K4NiPdSe4 (C2/m)

This crystal was modelled from K2PdTe2 (Immm) by replacing 50% of the Pd by Ni in an ordered pattern, then replacing Te by Se.

How was it computed?
We optimised the atoms and lattice with plane-wave HSE06 in VASP, keeping the symmetry. For comparison we relaxed it with r2SCAN (VASP).

Computing times, on virtual CPUs of a shared AMD EPYC server
Method | k-points | One run
HSE06 (VASP) | 3×3×2 | 7.1 min on 16 CPUs
r2SCAN (VASP) | 5×5×4 | 4.3 min on 8 CPUs
mBJ (VASP) | 5×5×4 | 31 min on 2 CPUs
r2SCAN50 (VASP) | 3×3×2 | 5.8 min on 16 CPUs
G0W0@r2SCAN (VASP) | 3×3×2 | 17 min on 16 CPUs
evGW0@PBEsol (VASP) | 2×2×2 | 22 min on 16 CPUs
One run is the wall time to compute the 10-atom cell from scratch, at fixed geometry with those k-points, plus any analysis of its bands, orbitals and charges, which differs between methods. Semilocal runs correct the energies, forces and stresses of HSE06 (VASP) for a coarse k-mesh, and a single run's time leaves them out.

The properties listed below are for a state with no moment on Ni. The HSE06 k-mesh is coarse, which can put its gap about 0.05 eV off.

Where are the atoms?
The crystal is monoclinic (C2/m). Its primitive cell in JSON:
{"lattice_angstrom": [[-1.8377, 3.7226, -4.8753], [-1.8377, -3.7226, -4.8753], [-7.3536, 0.0, 0.0011]], "species": ["K", "K", "K", "K", "Ni", "Pd", "Se", "Se", "Se", "Se"], "fractional": [[0.6911, 0.6911, 0.1541], [0.6974, 0.6974, 0.6527], [0.3089, 0.3089, 0.3459], [0.3026, 0.3026, 0.8473], [0.0, 0.0, 0.75], [0.0, 0.0, 0.25], [0.2105, 0.7845, 0.9907], [0.2155, 0.7895, 0.5093], [0.7845, 0.2105, 0.9907], [0.7895, 0.2155, 0.5093]]}

What does the calculation predict?
Property | Method and value
Band gap (eV) | HSE06 gives 1.71, r2SCAN gives 0.77
Formation energy (eV/atom) | HSE06 gives −1.032, r2SCAN gives −1.015
Volume per atom (Å³) | HSE06 gives 26.69, r2SCAN gives 26.40

In HSE06 the gap is indirect. The self-consistent evGW0@PBEsol in the program VASP gives a band gap of 1.43 eV. r2SCAN50 typically makes a semiconductor's gap 2.2 eV too wide. The hybrid r2SCAN50 in the program VASP disagrees on the band gap, giving 3.95 eV. Local-orbital LDA in the program SIESTA disagrees on the band gap, giving 0.14 eV.

What is known of its stability?
At 0 K, the machine-learned potential MACE-MPA-0 finds no imaginary vibration in a supercell of 80 atoms.